Relaxed structures: HfZr3Al2C2

In HfZr3Al2C2, every Zr atom was replaced by Ti or Ta. Each began in the structure of HfZr3Al2C2, and the atoms and the lattice relaxed within its symmetry.

HfZr3Al2C2 (P3m1), relaxed in PBEsol (our DFT code):
{"group": "P3m1", "cell": {"a": 3.278, "c": 14.459}, "sites": [["Al", "1a", 0, 0, 0.7495], ["Al", "1c", "2/3", "1/3", 0.2516], ["C", "1b", "1/3", "2/3", 0.0008], ["C", "1b", "1/3", "2/3", 0.4973], ["Hf", "1a", 0, 0, 0.4134], ["Zr", "1a", 0, 0, 0.0878], ["Zr", "1c", "2/3", "1/3", 0.5856], ["Zr", "1c", "2/3", "1/3", 0.914]]}

HfZr3Al2C2 (P3m1), relaxed in LDA (VASP):
{"group": "P3m1", "cell": {"a": 3.261, "c": 14.369}, "sites": [["Al", "1a", 0, 0, 0.7494], ["Al", "1c", "2/3", "1/3", 0.2518], ["C", "1b", "1/3", "2/3", 0.0009], ["C", "1b", "1/3", "2/3", 0.497], ["Hf", "1a", 0, 0, 0.4134], ["Zr", "1a", 0, 0, 0.0881], ["Zr", "1c", "2/3", "1/3", 0.5856], ["Zr", "1c", "2/3", "1/3", 0.9138]]}

HfZr3Al2C2 (P3m1), relaxed in PBE (SIESTA):
{"group": "P3m1", "cell": {"a": 3.312, "c": 14.571}, "sites": [["Al", "1a", 0, 0, 0.7495], ["Al", "1c", "2/3", "1/3", 0.2516], ["C", "1b", "1/3", "2/3", 0.0008], ["C", "1b", "1/3", "2/3", 0.4974], ["Hf", "1a", 0, 0, 0.4132], ["Zr", "1a", 0, 0, 0.0879], ["Zr", "1c", "2/3", "1/3", 0.5857], ["Zr", "1c", "2/3", "1/3", 0.9139]]}

HfTa3Al2C2 (P3m1), relaxed in PBEsol (our DFT code):
{"group": "P3m1", "cell": {"a": 3.099, "c": 14.005}, "sites": [["Al", "1a", 0, 0, 0.7518], ["Al", "1c", "2/3", "1/3", 0.244], ["C", "1b", "1/3", "2/3", 0.5061], ["C", "1b", "1/3", "2/3", 0.9977], ["Hf", "1a", 0, 0, 0.4119], ["Ta", "1a", 0, 0, 0.0856], ["Ta", "1c", "2/3", "1/3", 0.5935], ["Ta", "1c", "2/3", "1/3", 0.9094]]}

HfTa3Al2C2 (P3m1), relaxed in LDA (VASP):
{"group": "P3m1", "cell": {"a": 3.086, "c": 13.917}, "sites": [["Al", "1a", 0, 0, 0.7518], ["Al", "1c", "2/3", "1/3", 0.2441], ["C", "1b", "1/3", "2/3", 0.5058], ["C", "1b", "1/3", "2/3", 0.9977], ["Hf", "1a", 0, 0, 0.4119], ["Ta", "1a", 0, 0, 0.0859], ["Ta", "1c", "2/3", "1/3", 0.5936], ["Ta", "1c", "2/3", "1/3", 0.9091]]}

HfTa3Al2C2 (P3m1), held on the lattice of HfZr3Al2C2, relaxed in PBEsol (our DFT code):
{"group": "P3m1", "cell": {"a": 3.278, "c": 14.459}, "sites": [["Al", "1a", 0, 0, 0.7526], ["Al", "1c", "2/3", "1/3", 0.2411], ["C", "1b", "1/3", "2/3", 0.5076], ["C", "1b", "1/3", "2/3", 0.997], ["Hf", "1a", 0, 0, 0.4174], ["Ta", "1a", 0, 0, 0.0786], ["Ta", "1c", "2/3", "1/3", 0.5908], ["Ta", "1c", "2/3", "1/3", 0.9148]]}

HfTa3Al2C2 (P3m1), held on the lattice of HfZr3Al2C2, relaxed in r2SCAN (our DFT code):
{"group": "P3m1", "cell": {"a": 3.305, "c": 14.527}, "sites": [["Al", "1a", 0, 0, 0.7527], ["Al", "1c", "2/3", "1/3", 0.2408], ["C", "1b", "1/3", "2/3", 0.5077], ["C", "1b", "1/3", "2/3", 0.9971], ["Hf", "1a", 0, 0, 0.4172], ["Ta", "1a", 0, 0, 0.0788], ["Ta", "1c", "2/3", "1/3", 0.5911], ["Ta", "1c", "2/3", "1/3", 0.9147]]}
